Relaxed structures: TaMoRu2Ni2Si6

A uniaxial stress strained TaMoRu2Ni2Si6 along [001]. Positive strain is tensile. Indices refer to the conventional cell of the ordered crystal (Cm). On the hexagonal axes of the simpler crystal in which Mo and Ta aren't told apart, [001] is of the type <10-10>. The atoms and the rest of the lattice relaxed, so that the only stress is the imposed one.

TaMoRu2Ni2Si6 (Cm), relaxed in BEEF-vdW (VASP):
{"group": "Cm", "cell": {"a": 13.709, "b": 3.942, "c": 6.837, "beta": 99.45}, "sites": [["Mo", "2a", 0.1876, 0, 0.0611], ["Ni", "2a", 0.251, 0.5, 0.2475], ["Ni", "2a", 0.2531, 0, 0.7529], ["Ru", "2a", 0.0008, 0, 0.0018], ["Ru", "2a", 0.4967, 0, 0.4987], ["Si", "2a", 0.0675, 0, 0.6907], ["Si", "2a", 0.0694, 0.5, 0.1894], ["Si", "2a", 0.3116, 0, 0.4342], ["Si", "2a", 0.3143, 0.5, 0.9397], ["Si", "2a", 0.4307, 0.5, 0.3107], ["Si", "2a", 0.4311, 0, 0.8104], ["Ta", "2a", 0.1862, 0.5, 0.5629]]}

TaMoRu2Ni2Si6 (Cm), +1% uniaxial strain along [001], relaxed in r2SCAN (VASP):
{"group": "Cm", "cell": {"a": 13.579, "b": 3.893, "c": 6.857, "beta": 99.72}, "sites": [["Mo", "2a", 0.1882, 0, 0.0607], ["Ni", "2a", 0.2506, 0.5, 0.2485], ["Ni", "2a", 0.2525, 0, 0.7545], ["Ru", "2a", 0.0015, 0, 0.0008], ["Ru", "2a", 0.4972, 0, 0.4986], ["Si", "2a", 0.0664, 0, 0.6922], ["Si", "2a", 0.0677, 0.5, 0.1914], ["Si", "2a", 0.3122, 0, 0.436], ["Si", "2a", 0.3147, 0.5, 0.9419], ["Si", "2a", 0.4307, 0, 0.8067], ["Si", "2a", 0.4313, 0.5, 0.3062], ["Ta", "2a", 0.1868, 0.5, 0.5624]]}

TaMoRu2Ni2Si6 (Cm), +1% uniaxial strain along [001], relaxed in PBEsol (VASP):
{"group": "Cm", "cell": {"a": 13.537, "b": 3.882, "c": 6.841, "beta": 99.7}, "sites": [["Mo", "2a", 0.1883, 0, 0.0608], ["Ni", "2a", 0.2504, 0.5, 0.2485], ["Ni", "2a", 0.2521, 0, 0.7541], ["Ru", "2a", 0.0011, 0, 0.0008], ["Ru", "2a", 0.4973, 0, 0.4987], ["Si", "2a", 0.0669, 0, 0.6926], ["Si", "2a", 0.0682, 0.5, 0.1912], ["Si", "2a", 0.3117, 0, 0.4354], ["Si", "2a", 0.3139, 0.5, 0.9419], ["Si", "2a", 0.4312, 0, 0.8071], ["Si", "2a", 0.4318, 0.5, 0.3067], ["Ta", "2a", 0.187, 0.5, 0.5622]]}

TaMoRu2Ni2Si6 (Cm), +1% uniaxial strain along [001], relaxed in BEEF-vdW (VASP):
{"group": "Cm", "cell": {"a": 13.696, "b": 3.918, "c": 6.905, "beta": 99.7}, "sites": [["Mo", "2a", 0.3122, 0.5, 0.9394], ["Ni", "2a", 0.2473, 0.5, 0.2457], ["Ni", "2a", 0.2489, 0, 0.7509], ["Ru", "2a", 0.0031, 0.5, 0.5016], ["Ru", "2a", 0.4993, 0.5, 0.9994], ["Si", "2a", 0.0685, 0, 0.6937], ["Si", "2a", 0.069, 0.5, 0.1934], ["Si", "2a", 0.1861, 0, 0.0582], ["Si", "2a", 0.1885, 0.5, 0.5638], ["Si", "2a", 0.4311, 0, 0.8087], ["Si", "2a", 0.4324, 0.5, 0.3071], ["Ta", "2a", 0.3136, 0, 0.4381]]}

TaMoRu2Ni2Si6 (Cm), +2% uniaxial strain along [001], relaxed in r2SCAN (VASP):
{"group": "Cm", "cell": {"a": 13.581, "b": 3.866, "c": 6.925, "beta": 100.28}, "sites": [["Mo", "2a", 0.3116, 0.5, 0.9391], ["Ni", "2a", 0.248, 0.5, 0.2425], ["Ni", "2a", 0.2492, 0, 0.7484], ["Ru", "2a", 0.0026, 0.5, 0.5031], ["Ru", "2a", 0.4987, 0.5, 0.0016], ["Si", "2a", 0.068, 0, 0.7006], ["Si", "2a", 0.0695, 0.5, 0.1993], ["Si", "2a", 0.1855, 0, 0.0546], ["Si", "2a", 0.1877, 0.5, 0.5605], ["Si", "2a", 0.4327, 0, 0.8067], ["Si", "2a", 0.4335, 0.5, 0.3056], ["Ta", "2a", 0.313, 0, 0.4379]]}

TaMoRu2Ni2Si6 (Cm), +2% uniaxial strain along [001], relaxed in PBEsol (VASP):
{"group": "Cm", "cell": {"a": 13.533, "b": 3.855, "c": 6.909, "beta": 100.15}, "sites": [["Mo", "2a", 0.1884, 0, 0.0607], ["Ni", "2a", 0.2505, 0.5, 0.2511], ["Ni", "2a", 0.2517, 0, 0.7565], ["Ru", "2a", 0.001, 0, 0.9988], ["Ru", "2a", 0.4975, 0, 0.4973], ["Si", "2a", 0.0669, 0, 0.6946], ["Si", "2a", 0.0679, 0.5, 0.1929], ["Si", "2a", 0.3118, 0, 0.4382], ["Si", "2a", 0.3137, 0.5, 0.9449], ["Si", "2a", 0.4311, 0, 0.8021], ["Si", "2a", 0.4324, 0.5, 0.3011], ["Ta", "2a", 0.1872, 0.5, 0.5618]]}

TaMoRu2Ni2Si6 (Cm), +2% uniaxial strain along [001], relaxed in BEEF-vdW (VASP):
{"group": "Cm", "cell": {"a": 13.714, "b": 3.89, "c": 6.974, "beta": 100.78}, "sites": [["Mo", "2a", 0.1879, 0, 0.062], ["Ni", "2a", 0.2514, 0.5, 0.2551], ["Ni", "2a", 0.2521, 0, 0.7601], ["Ru", "2a", 0.0004, 0, 0.9951], ["Ru", "2a", 0.4971, 0, 0.4938], ["Si", "2a", 0.0676, 0, 0.694], ["Si", "2a", 0.0685, 0.5, 0.1923], ["Si", "2a", 0.3117, 0, 0.4432], ["Si", "2a", 0.3136, 0.5, 0.9484], ["Si", "2a", 0.4308, 0, 0.7972], ["Si", "2a", 0.4323, 0.5, 0.296], ["Ta", "2a", 0.1866, 0.5, 0.5627]]}

TaMoRu2Ni2Si6 (Cm), +3% uniaxial strain along [001], relaxed in r2SCAN (VASP):
{"group": "Cm", "cell": {"a": 13.568, "b": 3.846, "c": 6.993, "beta": 100.76}, "sites": [["Mo", "2a", 0.1885, 0, 0.0614], ["Ni", "2a", 0.2508, 0.5, 0.2547], ["Ni", "2a", 0.2514, 0, 0.7604], ["Ru", "2a", 0.0013, 0, 0.9958], ["Ru", "2a", 0.4975, 0, 0.4945], ["Si", "2a", 0.0662, 0, 0.6952], ["Si", "2a", 0.067, 0.5, 0.1943], ["Si", "2a", 0.3123, 0, 0.4425], ["Si", "2a", 0.3142, 0.5, 0.9487], ["Si", "2a", 0.4308, 0, 0.7958], ["Si", "2a", 0.4326, 0.5, 0.2943], ["Ta", "2a", 0.1873, 0.5, 0.5624]]}

TaMoRu2Ni2Si6 (Cm), +3% uniaxial strain along [001], relaxed in PBEsol (VASP):
{"group": "Cm", "cell": {"a": 13.528, "b": 3.833, "c": 6.976, "beta": 100.73}, "sites": [["Mo", "2a", 0.1884, 0, 0.0613], ["Ni", "2a", 0.2505, 0.5, 0.2545], ["Ni", "2a", 0.2512, 0, 0.7598], ["Ru", "2a", 0.0009, 0, 0.9958], ["Ru", "2a", 0.4976, 0, 0.4947], ["Si", "2a", 0.0668, 0, 0.6956], ["Si", "2a", 0.0677, 0.5, 0.1939], ["Si", "2a", 0.312, 0, 0.4417], ["Si", "2a", 0.3134, 0.5, 0.9486], ["Si", "2a", 0.4311, 0, 0.7966], ["Si", "2a", 0.4329, 0.5, 0.2953], ["Ta", "2a", 0.1874, 0.5, 0.5621]]}

TaMoRu2Ni2Si6 (Cm), +3% uniaxial strain along [001], relaxed in BEEF-vdW (VASP):
{"group": "Cm", "cell": {"a": 13.693, "b": 3.871, "c": 7.043, "beta": 101.23}, "sites": [["Mo", "2a", 0.188, 0, 0.0625], ["Ni", "2a", 0.2513, 0.5, 0.258], ["Ni", "2a", 0.2518, 0, 0.7629], ["Ru", "2a", 0.0005, 0, 0.9924], ["Ru", "2a", 0.4973, 0, 0.4915], ["Si", "2a", 0.0673, 0, 0.6946], ["Si", "2a", 0.068, 0.5, 0.1931], ["Si", "2a", 0.3116, 0, 0.4463], ["Si", "2a", 0.3131, 0.5, 0.9519], ["Si", "2a", 0.4311, 0, 0.7926], ["Si", "2a", 0.433, 0.5, 0.2912], ["Ta", "2a", 0.1868, 0.5, 0.5631]]}

TaMoRu2Ni2Si6 (Cm), +3% uniaxial strain along [001], other dimensions held, relaxed in r2SCAN (VASP):
{"group": "Cm", "cell": {"a": 13.604, "b": 3.917, "c": 6.993, "beta": 99.78}, "sites": [["Mo", "2a", 0.1884, 0, 0.0603], ["Ni", "2a", 0.25, 0.5, 0.2493], ["Ni", "2a", 0.2514, 0, 0.755], ["Ru", "2a", 0.0022, 0, 0.0007], ["Ru", "2a", 0.4977, 0, 0.4987], ["Si", "2a", 0.0659, 0, 0.6937], ["Si", "2a", 0.0669, 0.5, 0.193], ["Si", "2a", 0.3114, 0, 0.4362], ["Si", "2a", 0.3139, 0.5, 0.9429], ["Si", "2a", 0.432, 0, 0.8046], ["Si", "2a", 0.4334, 0.5, 0.3037], ["Ta", "2a", 0.1869, 0.5, 0.5617]]}

TaMoRu2Ni2Si6 (Cm), +3% uniaxial strain along [001], other dimensions held, relaxed in PBEsol (VASP):
{"group": "Cm", "cell": {"a": 13.565, "b": 3.906, "c": 6.976, "beta": 99.79}, "sites": [["Mo", "2a", 0.1884, 0, 0.0604], ["Ni", "2a", 0.2497, 0.5, 0.2493], ["Ni", "2a", 0.251, 0, 0.7547], ["Ru", "2a", 0.0018, 0, 0.0005], ["Ru", "2a", 0.4977, 0, 0.4987], ["Si", "2a", 0.0663, 0, 0.6939], ["Si", "2a", 0.0674, 0.5, 0.1927], ["Si", "2a", 0.3109, 0, 0.4357], ["Si", "2a", 0.3131, 0.5, 0.9431], ["Si", "2a", 0.4325, 0, 0.8052], ["Si", "2a", 0.4339, 0.5, 0.3043], ["Ta", "2a", 0.1871, 0.5, 0.5616]]}

TaMoRu2Ni2Si6 (Cm), +3% uniaxial strain along [001], other dimensions held, relaxed in BEEF-vdW (VASP):
{"group": "Cm", "cell": {"a": 13.721, "b": 3.942, "c": 7.042, "beta": 99.73}, "sites": [["Mo", "2a", 0.1879, 0, 0.0601], ["Ni", "2a", 0.2504, 0.5, 0.2499], ["Ni", "2a", 0.2517, 0, 0.7547], ["Ru", "2a", 0.0014, 0, 0.0003], ["Ru", "2a", 0.4974, 0, 0.4985], ["Si", "2a", 0.0671, 0, 0.6942], ["Si", "2a", 0.068, 0.5, 0.193], ["Si", "2a", 0.3106, 0, 0.4365], ["Si", "2a", 0.313, 0.5, 0.9429], ["Si", "2a", 0.4324, 0, 0.8048], ["Si", "2a", 0.4337, 0.5, 0.3039], ["Ta", "2a", 0.1865, 0.5, 0.5613]]}
